Computed properties of HfTi4C2N3 (R3m)

This crystal was derived from HfZr4C2N3 (R3m; itself made from ZrN by substitution) by replacing Zr by Ti.

Structure relaxed by PBE in a DFT program. Relaxed separately: the machine-learned potential MACE-MPA-0.

Computing times, on virtual CPUs of a shared Intel Xeon (Granite Rapids) server
Method | k-points | One run
PBE | 11×11×2 | 1.9 min on 1 CPU
r2SCAN | 11×11×2 | 67 s on 1 CPU
MACE-MPA-0 | n/a | under 1 s on 1 CPU
One run is the wall time to compute the 10-atom cell from scratch, at fixed geometry with those k-points, plus any analysis of its bands, orbitals and charges, which differs between methods.

The density of states is a broadened average over interpolated bands, and can be 20% or more from the value at the Fermi level itself. In a related crystal, the density of states at E_F still moved on a denser k-mesh. The formation energy's elemental references include diamond-cubic C.

{"space_group": "R3m (No. 160, hexagonal axes)", "abc_angstrom": [3.082, 3.082, 37.568], "angles": [90, 90, 120], "sites": [["C", "3a", 0, 0, 0.0017], ["C", "3a", 0, 0, 0.1968], ["N", "3a", 0, 0, 0.4011], ["N", "3a", 0, 0, 0.7975], ["N", "3a", 0, 0, 0.6025], ["Ti", "3a", 0, 0, 0.7007], ["Ti", "3a", 0, 0, 0.0993], ["Ti", "3a", 0, 0, 0.4977], ["Ti", "3a", 0, 0, 0.3034], ["Hf", "3a", 0, 0, 0.8993]]}

Property | PBE | MACE-MPA-0
Formation energy (eV/atom) | −1.395 | −1.451
Volume per atom (Å³) | 10.30 | 10.27
Bulk modulus (GPa) | n/a | 270
Density of states at E_F (states/eV per atom) | 0.30 | n/a

It has no band gap in PBE, and the states at the Fermi level are mainly Ti d.

At 0 K, MACE-MPA-0 finds no imaginary vibration in a supercell of 40 atoms.